Relaxed structures: Sr2B2S5

In Sr2B2S5, a fraction x of the Sr atoms was replaced by Ba. Every composition used one cell of 9 atoms with 2 of these sites, and the atoms and the lattice relaxed.

Ba2B2S5 (P1), relaxed in PBEsol (doubtful: the result may have an error that comes from the set-up or the analysis):
9
Lattice="5.8261 -0.1839 -0.0177 -2.4948 5.8454 -0.1683 -2.0456 -2.6905 7.462" pbc="T T T"
S -1.219 2.788 0.005
S 0.551 5.239 0.868
S 0.369 0.57 3.043
Ba -0.786 3.541 3.127
B -0.649 -0.021 4.404
S -3.684 4.122 4.4
S -0.861 1.355 5.641
B -1.888 1.212 7.19
Ba -4.447 3.128 7.275
